Relaxed structures: YVO4

Biaxial strain was applied to YVO4 in the (100) plane. Positive strain is tensile. The atoms and the rest of the lattice relaxed, so that the only stress is the imposed one.

YVO4 (I41/a), relaxed in rev-vdW-DF2 (CP2K):
{"group": "I4_1/a", "origin": 2, "cell": {"a": 5.037, "c": 11.231}, "sites": [["O", "16f", 0.1454, 0.4949, 0.2942], ["V", "4b", 0, 0.25, 0.625], ["Y", "4a", 0, 0.25, 0.125]]}

YVO4 (I41/a), -1% biaxial strain in the (100) plane, relaxed in r2SCAN (our DFT code):
{"group": "C2/c", "cell": {"a": 7.084, "b": 11.09, "c": 4.977, "beta": 134.21}, "sites": [["O", "8f", 0.1442, 0.2941, 0.1407], ["O", "8f", 0.2474, 0.0439, 0.3508], ["V", "4e", 0, 0.3764, 0.25], ["Y", "4e", 0, 0.1252, 0.75]]}

YVO4 (I41/a), -1% biaxial strain in the (100) plane, relaxed in PBEsol (our DFT code):
{"group": "C2/c", "cell": {"a": 7.05, "b": 11.02, "c": 4.955, "beta": 134.17}, "sites": [["O", "8f", 0.145, 0.2936, 0.1406], ["O", "8f", 0.2464, 0.0433, 0.3485], ["V", "4e", 0, 0.3767, 0.25], ["Y", "4e", 0, 0.1252, 0.75]]}

YVO4 (I41/a), -1% biaxial strain in the (100) plane, relaxed in rev-vdW-DF2 (CP2K):
{"group": "C2/c", "cell": {"a": 7.096, "b": 11.119, "c": 4.986, "beta": 134.2}, "sites": [["O", "8f", 0.1447, 0.2938, 0.1397], ["O", "8f", 0.2456, 0.0435, 0.3482], ["V", "4e", 0, 0.3766, 0.25], ["Y", "4e", 0, 0.1252, 0.75]]}

YVO4 (I41/a), -2% biaxial strain in the (100) plane, relaxed in r2SCAN (our DFT code):
{"group": "C2/c", "cell": {"a": 7.054, "b": 10.978, "c": 4.927, "beta": 133.38}, "sites": [["O", "8f", 0.1437, 0.2937, 0.1404], ["O", "8f", 0.2483, 0.0433, 0.3491], ["V", "4e", 0, 0.3782, 0.25], ["Y", "4e", 0, 0.1254, 0.75]]}

YVO4 (I41/a), -2% biaxial strain in the (100) plane, relaxed in PBEsol (our DFT code):
{"group": "C2/c", "cell": {"a": 7.017, "b": 10.909, "c": 4.905, "beta": 133.29}, "sites": [["O", "8f", 0.1444, 0.2933, 0.1404], ["O", "8f", 0.2473, 0.0426, 0.3464], ["V", "4e", 0, 0.3787, 0.25], ["Y", "4e", 0, 0.1254, 0.75]]}

YVO4 (I41/a), -2% biaxial strain in the (100) plane, relaxed in rev-vdW-DF2 (CP2K):
{"group": "C2/c", "cell": {"a": 7.064, "b": 11.007, "c": 4.936, "beta": 133.33}, "sites": [["O", "8f", 0.1443, 0.2935, 0.1396], ["O", "8f", 0.2465, 0.0428, 0.3461], ["V", "4e", 0, 0.3786, 0.25], ["Y", "4e", 0, 0.1254, 0.75]]}

YVO4 (I41/a), -3% biaxial strain in the (100) plane, relaxed in r2SCAN (our DFT code):
{"group": "C2/c", "cell": {"a": 7.02, "b": 10.866, "c": 4.876, "beta": 132.48}, "sites": [["O", "8f", 0.1434, 0.2935, 0.1403], ["O", "8f", 0.2492, 0.0427, 0.3466], ["V", "4e", 0, 0.3802, 0.25], ["Y", "4e", 0, 0.1255, 0.75]]}

YVO4 (I41/a), -3% biaxial strain in the (100) plane, relaxed in PBEsol (our DFT code):
{"group": "C2/c", "cell": {"a": 6.979, "b": 10.797, "c": 4.855, "beta": 132.33}, "sites": [["O", "8f", 0.144, 0.2932, 0.1405], ["O", "8f", 0.2482, 0.0419, 0.3433], ["V", "4e", 0, 0.3812, 0.25], ["Y", "4e", 0, 0.1256, 0.75]]}

YVO4 (I41/a), -3% biaxial strain in the (100) plane, relaxed in r2SCAN+D3(BJ) (our DFT code):
{"group": "C2/c", "cell": {"a": 6.998, "b": 10.824, "c": 4.864, "beta": 132.42}, "sites": [["O", "8f", 0.144, 0.2933, 0.1413], ["O", "8f", 0.2493, 0.0423, 0.3454], ["V", "4e", 0, 0.3806, 0.25], ["Y", "4e", 0, 0.1256, 0.75]]}

YVO4 (I41/a), -3% biaxial strain in the (100) plane, relaxed in rev-vdW-DF2 (CP2K):
{"group": "C2/c", "cell": {"a": 7.029, "b": 10.895, "c": 4.885, "beta": 132.4}, "sites": [["O", "8f", 0.1445, 0.2932, 0.1406], ["O", "8f", 0.2479, 0.0422, 0.3435], ["V", "4e", 0, 0.3807, 0.25], ["Y", "4e", 0, 0.1256, 0.75]]}

YVO4 (I41/a), -3% biaxial strain in the (100) plane, other dimensions held, relaxed in r2SCAN (our DFT code):
{"group": "C2/c", "cell": {"a": 7.005, "b": 10.866, "c": 4.877, "beta": 134.13}, "sites": [["O", "8f", 0.1482, 0.2073, 0.6514], ["O", "8f", 0.2482, 0.458, 0.6499], ["V", "4e", 0, 0.1233, 0.25], ["Y", "4e", 0, 0.3747, 0.75]]}

YVO4 (I41/a), -3% biaxial strain in the (100) plane, other dimensions held, relaxed in PBEsol (our DFT code):
{"group": "C2/c", "cell": {"a": 6.973, "b": 10.797, "c": 4.855, "beta": 134.13}, "sites": [["O", "8f", 0.1495, 0.2079, 0.6533], ["O", "8f", 0.2474, 0.4588, 0.6508], ["V", "4e", 0, 0.1232, 0.25], ["Y", "4e", 0, 0.3746, 0.75]]}

YVO4 (I41/a), -3% biaxial strain in the (100) plane, other dimensions held, relaxed in rev-vdW-DF2 (CP2K):
{"group": "C2/c", "cell": {"a": 7.018, "b": 10.895, "c": 4.886, "beta": 134.13}, "sites": [["O", "8f", 0.1491, 0.2077, 0.6538], ["O", "8f", 0.2467, 0.4584, 0.6494], ["V", "4e", 0, 0.1234, 0.25], ["Y", "4e", 0, 0.3747, 0.75]]}
